Relaxed structures: Ti4Cu2O

In Ti4Cu2O, one Cu atom in 8 was replaced by Mn or Ag. All runs used one cell of 28 atoms, in which the atoms and the lattice relaxed.

Ti4Cu2O (Fd-3m), spin-polarized, relaxed in PBEsol:
{"group": "Fd-3m", "origin": 2, "cell": {"a": 11.303}, "sites": [["Cu", "32e", 0.042, 0.042, 0.208], ["O", "16d", 0, 0, 0.5], ["Ti", "16c", 0, 0, 0], ["Ti", "48f", 0.0552, 0.375, 0.875]]}

Mn substituting for Cu in Ti4Cu2O (Fd-3m), 1 in 8, spin-polarized, relaxed in PBEsol:
{"group": "R3m", "cell": {"a": 7.98, "c": 19.579}, "sites": [["Cu", "3a", 0, 0, 0.5823], ["Cu", "9b", 0.1109, 0.5554, 0.1395], ["Cu", "9b", 0.2216, 0.1108, 0.2788], ["Mn", "3a", 0, 0, 0.1561], ["O", "3a", 0, 0, 0.8744], ["O", "9b", 0.0013, 0.5006, 0.3745], ["Ti", "3a", 0, 0, 0.3761], ["Ti", "9b", 0.0075, 0.5037, 0.8747], ["Ti", "9b", 0.0895, 0.5447, 0.4773], ["Ti", "9b", 0.094, 0.547, 0.7288], ["Ti", "9b", 0.2132, 0.4265, 0.6064], ["Ti", "9b", 0.2135, 0.427, 0.3569]]}

Mn substituting for Cu in Ti4Cu2O (Fd-3m), 1 in 8, spin-polarized, relaxed in r2SCAN (doubtful):
{"group": "R3m", "cell": {"a": 8.062, "c": 19.745}, "sites": [["Cu", "3a", 0, 0, 0.4158], ["Cu", "9b", 0.1106, 0.5553, 0.3887], ["Cu", "9b", 0.2213, 0.4426, 0.1953], ["Mn", "3a", 0, 0, 0.8368], ["O", "3a", 0, 0, 0.1249], ["O", "9b", 0.1672, 0.3343, 0.959], ["Ti", "3a", 0, 0, 0.6249], ["Ti", "9b", 0.0014, 0.5007, 0.1247], ["Ti", "9b", 0.0881, 0.544, 0.9779], ["Ti", "9b", 0.0892, 0.5446, 0.7278], ["Ti", "9b", 0.2107, 0.4213, 0.8557], ["Ti", "9b", 0.2128, 0.4256, 0.6035]]}

Ag substituting for Cu in Ti4Cu2O (Fd-3m), 1 in 8, spin-polarized, relaxed in PBEsol:
{"group": "R3m", "cell": {"a": 8.034, "c": 19.686}, "sites": [["Ag", "3a", 0, 0, 0.1658], ["Cu", "3a", 0, 0, 0.5852], ["Cu", "9b", 0.1103, 0.2206, 0.472], ["Cu", "9b", 0.222, 0.4439, 0.9446], ["O", "3a", 0, 0, 0.8752], ["O", "9b", 0.0003, 0.5001, 0.375], ["Ti", "3a", 0, 0, 0.3746], ["Ti", "9b", 0.0887, 0.5443, 0.7241], ["Ti", "9b", 0.0957, 0.5478, 0.4763], ["Ti", "9b", 0.1709, 0.3418, 0.211], ["Ti", "9b", 0.2131, 0.4262, 0.6065], ["Ti", "9b", 0.2131, 0.4262, 0.357]]}

Ag substituting for Cu in Ti4Cu2O (Fd-3m), 1 in 8, spin-polarized, relaxed in r2SCAN (doubtful):
{"group": "R3m", "cell": {"a": 8.097, "c": 19.837}, "sites": [["Ag", "3a", 0, 0, 0.1662], ["Cu", "3a", 0, 0, 0.5866], ["Cu", "9b", 0.1098, 0.5549, 0.1378], ["Cu", "9b", 0.2198, 0.4396, 0.9446], ["O", "3a", 0, 0, 0.8753], ["O", "9b", 0.0004, 0.5002, 0.3751], ["Ti", "3a", 0, 0, 0.3738], ["Ti", "9b", 0.0849, 0.5424, 0.7259], ["Ti", "9b", 0.0918, 0.5459, 0.4775], ["Ti", "9b", 0.1714, 0.3427, 0.2105], ["Ti", "9b", 0.2109, 0.4218, 0.6055], ["Ti", "9b", 0.211, 0.4219, 0.3558]]}

Ag substituting for Cu in Ti4Cu2O (Fd-3m), 1 in 8, spin-polarized, relaxed in HSE06 (doubtful):
{"group": "R3m", "cell": {"a": 8.099, "c": 19.812}, "sites": [["Ag", "3a", 0, 0, 0.8339], ["Cu", "3a", 0, 0, 0.4126], ["Cu", "9b", 0.1038, 0.5519, 0.3887], ["Cu", "9b", 0.2203, 0.4406, 0.1959], ["O", "3a", 0, 0, 0.1247], ["O", "9b", 0.1669, 0.3338, 0.9583], ["Ti", "3a", 0, 0, 0.6263], ["Ti", "9b", 0.0096, 0.5048, 0.1229], ["Ti", "9b", 0.0875, 0.5437, 0.9778], ["Ti", "9b", 0.0875, 0.5437, 0.728], ["Ti", "9b", 0.209, 0.418, 0.6071], ["Ti", "9b", 0.212, 0.424, 0.8556]]}
